Relaxed structures: ZnTiN2

In ZnTiN2, one N atom in 16 was replaced by C or P. All runs used one cell of 32 atoms, in which the atoms and the lattice relaxed.

ZnTiN2 (I-42d), relaxed in HSE06:
{"group": "I-42d", "cell": {"a": 4.587, "c": 9.112}, "sites": [["N", "8d", 0.2232, 0.75, 0.625], ["Ti", "4b", 0, 0, 0.5], ["Zn", "4a", 0, 0, 0]]}

C substituting for N in ZnTiN2 (I-42d), 1 in 16, spin-polarized, relaxed in HSE06:
32
Lattice="4.5699 4.6241 -0.0218 -4.5699 4.6241 0.0218 -0.044 -4.6241 9.1444" pbc="T T T"
Zn -4.56 4.625 0.022
Zn -0.049 4.681 0.003
Ti 2.235 6.871 0.06
N 1.218 3.481 1.117
N -1.27 1.115 1.183
N -3.328 3.47 1.191
N -1.297 5.815 1.162
Zn -0.016 2.309 2.282
Ti -2.303 4.634 2.296
Ti 2.258 4.607 2.285
Zn -0.021 6.949 2.31
N 1.126 1.033 3.424
N -1.149 3.59 3.419
N 3.401 3.59 3.428
N 1.126 5.65 3.424
Ti -0.015 0.01 4.573
Zn -2.297 2.325 4.559
Zn 2.268 2.309 4.565
Ti -0.006 4.607 4.562
N 1.01 -1.154 5.678
N 3.522 1.115 5.664
N -1.021 1.191 5.708
N 1.034 3.481 5.73
Ti 0.017 -2.377 6.788
Zn 2.243 0.001 6.847
Zn -2.269 0.057 6.866
Ti -0.019 2.339 6.862
C -1.181 -1.328 8.007
N -3.449 1.273 8.02
N 1.087 1.273 7.993
N -1.181 3.35 8.007
Ti 2.227 -2.285 9.13

C substituting for N in ZnTiN2 (I-42d), 1 in 16, spin-polarized, relaxed in PBEsol:
32
Lattice="4.5422 4.5717 -0.0096 -4.5422 4.5717 0.0096 -0.0191 -4.5717 9.1391" pbc="T T T"
Zn -4.536 4.573 0.012
Ti 2.233 6.81 0.046
N 1.213 3.439 1.138
N -1.25 5.741 1.147
N -1.23 1.114 1.172
N -3.327 3.432 1.173
Zn -0.008 2.284 2.283
Ti -2.281 4.58 2.285
Ti 2.263 4.562 2.292
Zn -0.01 6.865 2.301
N 1.128 1.045 3.425
N -1.141 3.526 3.414
N 3.398 3.526 3.435
N 1.128 5.614 3.425
Ti -0.004 0.008 4.574
Zn -2.275 2.293 4.558
Zn 2.265 2.284 4.567
Ti -0.006 4.562 4.558
N 1.042 -1.139 5.686
N 3.487 1.114 5.678
N -1.035 1.169 5.712
N 1.044 3.439 5.711
Ti 0.024 -2.334 6.803
Zn 2.251 0.002 6.847
Zn -2.261 0.022 6.861
Ti -0.004 2.307 6.859
C -1.152 -1.253 7.999
N -3.413 1.235 8.013
N 1.108 1.235 7.986
N -1.152 3.338 7.999
Ti 2.241 -2.265 9.13
Zn -0.043 0.022 9.137

C substituting for N in ZnTiN2 (I-42d), 1 in 16, spin-polarized, relaxed in r2SCAN:
32
Lattice="4.5611 4.609 -0.0188 -4.5611 4.609 0.0188 -0.0377 -4.609 9.1624" pbc="T T T"
Zn -4.551 4.61 0.02
Zn -0.045 4.653 -0.001
Ti 2.237 6.854 0.054
N 1.201 3.469 1.124
N -1.245 1.114 1.182
N -3.338 3.459 1.188
N -1.271 5.795 1.16
Zn -0.015 2.302 2.288
Ti -2.296 4.619 2.299
Ti 2.258 4.594 2.29
Zn -0.017 6.926 2.311
N 1.126 1.05 3.431
N -1.146 3.56 3.427
N 3.398 3.56 3.436
N 1.126 5.652 3.431
Ti -0.013 0.01 4.583
Zn -2.292 2.317 4.57
Zn 2.267 2.302 4.574
Ti -0.006 4.594 4.572
N 1.03 -1.15 5.693
N 3.498 1.114 5.681
N -1.038 1.186 5.721
N 1.051 3.469 5.738
Ti 0.015 -2.364 6.809
Zn -2.264 0.044 6.882
Zn 2.242 0.001 6.861
Ti -0.015 2.329 6.877
C -1.173 -1.293 8.022
N -3.437 1.248 8.034
N 1.09 1.248 8.009
N -1.173 3.359 8.022
Ti 2.23 -2.28 9.148

C substituting for N in ZnTiN2 (I-42d), 1 in 16, spin-polarized, relaxed in r2SCAN+D3(BJ)-ATM:
32
Lattice="4.5472 4.5964 -0.0187 -4.5472 4.5964 0.0187 -0.0374 -4.5964 9.144" pbc="T T T"
Zn -4.537 4.598 0.019
Ti 2.231 6.835 0.054
N 1.194 3.46 1.121
N -1.238 1.11 1.18
N -3.33 3.45 1.186
N -1.265 5.78 1.158
Zn -0.014 2.295 2.284
Ti -2.289 4.606 2.294
Ti 2.251 4.581 2.285
Zn -0.017 6.907 2.307
N 1.123 1.049 3.424
N -1.142 3.548 3.42
N 3.388 3.548 3.429
N 1.123 5.64 3.424
Ti -0.013 0.01 4.574
Zn -2.285 2.311 4.561
Zn 2.26 2.295 4.565
Ti -0.005 4.581 4.563
N 1.029 -1.147 5.682
N 3.484 1.11 5.669
N -1.036 1.184 5.709
N 1.051 3.46 5.727
Ti 0.014 -2.357 6.795
Zn 2.235 0.001 6.848
Zn -2.256 0.043 6.868
Ti -0.014 2.323 6.863
C -1.17 -1.287 8.006
N -3.426 1.242 8.018
N 1.087 1.242 7.993
N -1.17 3.353 8.006
Ti 2.222 -2.273 9.13
Zn -0.083 0.043 9.143

P substituting for N in ZnTiN2 (I-42d), 1 in 16, relaxed in HSE06:
32
Lattice="4.6376 4.6639 0.0029 -4.6376 4.6639 -0.0029 0.0059 -4.6639 9.1877" pbc="T T T"
Ti 2.32 2.343 0.007
Zn 0.125 4.795 0.204
Ti 2.153 6.844 0.197
N -1.282 1.098 1.218
N -3.414 3.503 1.203
N 1.336 3.482 1.212
N -1.305 5.899 1.202
Zn 0.007 2.309 2.283
Ti -2.338 4.678 2.281
Ti 2.347 4.621 2.367
Zn -0.028 7.013 2.379
N 1.162 1.029 3.446
N -1.171 3.619 3.362
N 1.162 5.684 3.446
N 3.494 3.619 3.53
Zn -2.286 2.349 4.511
Ti -0.024 4.621 4.525
Ti 0.024 0.014 4.609
Zn 2.316 2.309 4.609
N 1.1 -1.161 5.686
N 3.605 1.098 5.674
N -1.009 1.235 5.687
N 0.987 3.482 5.681
Ti 0.171 -2.484 6.695
Zn -2.44 0.131 6.686
Zn 2.326 -0.001 6.896
Ti 0.003 2.343 6.886
P -1.154 -1.15 8.039
N -3.476 1.303 8.045
N 1.168 1.303 8.032
N -1.154 3.362 8.039
Zn 4.641 -0.001 9.187

P substituting for N in ZnTiN2 (I-42d), 1 in 16, relaxed in PBEsol:
32
Lattice="4.5967 4.6295 0.007 -4.5967 4.6295 -0.007 0.014 -4.6295 9.1778" pbc="T T T"
Ti 2.297 2.327 0.007
Zn 0.133 4.767 0.208
Ti 2.138 6.786 0.2
N -1.237 1.089 1.216
N -3.401 3.481 1.194
N 1.298 3.456 1.212
N -1.268 5.859 1.198
Zn 0.011 2.289 2.285
Ti -2.313 4.644 2.274
Ti 2.33 4.588 2.366
Zn -0.018 6.961 2.371
N 1.154 1.045 3.443
N -1.158 3.568 3.359
N 1.154 5.668 3.443
N 3.467 3.568 3.528
Zn -2.27 2.331 4.509
Ti -0.021 4.588 4.521
Ti 0.025 0.014 4.605
Zn 2.298 2.289 4.602
N 1.113 -1.149 5.686
N 3.546 1.089 5.671
N -1.02 1.23 5.681
N 1.01 3.456 5.674
Ti 0.171 -2.473 6.687
Zn -2.421 0.137 6.672
Zn 2.309 -0.003 6.889
Ti 0.012 2.327 6.88
P -1.137 -1.124 8.029
N -3.441 1.268 8.041
N 1.167 1.268 8.016
N -1.137 3.363 8.029
Zn 0.014 4.626 9.175

P substituting for N in ZnTiN2 (I-42d), 1 in 16, relaxed in r2SCAN:
32
Lattice="4.625 4.6535 0.0047 -4.625 4.6535 -0.0047 0.0095 -4.6535 9.2083" pbc="T T T"
Ti 2.313 2.339 0.007
Zn 0.126 4.784 0.202
Ti 2.15 6.827 0.196
N -1.256 1.096 1.22
N -3.421 3.496 1.203
N 1.312 3.476 1.215
N -1.28 5.888 1.204
Zn 0.009 2.302 2.29
Ti -2.33 4.667 2.284
Ti 2.343 4.612 2.373
Zn -0.023 6.997 2.382
N -1.166 3.592 3.37
N 1.16 1.046 3.454
N 3.486 3.592 3.539
N 1.16 5.692 3.454
Zn -2.282 2.344 4.522
Ti -0.023 4.612 4.535
Ti 0.025 0.014 4.62
Zn 2.31 2.302 4.618
N 1.116 -1.157 5.7
N 3.575 1.096 5.688
N -1.025 1.234 5.7
N 1.007 3.476 5.694
Ti 0.169 -2.48 6.713
Zn -2.431 0.131 6.702
Zn 2.321 -0.001 6.91
Ti 0.007 2.339 6.901
N 1.166 1.279 8.047
P -1.148 -1.135 8.056
N -3.462 1.279 8.065
N -1.148 3.375 8.056
Zn 4.633 -0.001 9.211

P substituting for N in ZnTiN2 (I-42d), 1 in 16, relaxed in r2SCAN+D3(BJ)-ATM:
32
Lattice="4.6115 4.6411 0.0056 -4.6115 4.6411 -0.0056 0.0112 -4.6411 9.1856" pbc="T T T"
Ti 2.306 2.333 0.007
Zn 0.127 4.772 0.203
Ti 2.145 6.808 0.196
N -1.248 1.092 1.217
N -3.414 3.487 1.199
N 1.306 3.467 1.213
N -1.273 5.873 1.201
Zn 0.01 2.295 2.284
Ti -2.323 4.655 2.277
Ti 2.337 4.599 2.369
Zn -0.022 6.979 2.377
N 1.157 1.046 3.446
N -1.162 3.58 3.359
N 1.157 5.68 3.446
N 3.477 3.58 3.533
Zn -2.275 2.338 4.51
Ti -0.023 4.599 4.523
Ti 0.026 0.014 4.61
Zn 2.304 2.295 4.608
N 1.116 -1.154 5.687
N 3.562 1.092 5.675
N -1.024 1.232 5.685
N 1.008 3.467 5.679
Ti 0.169 -2.475 6.696
Zn -2.424 0.131 6.683
Zn 2.315 -0.002 6.894
Ti 0.009 2.333 6.885
P -1.143 -1.13 8.036
N -3.451 1.273 8.045
N 1.165 1.273 8.027
N -1.143 3.369 8.036
Zn 0.01 4.639 9.183
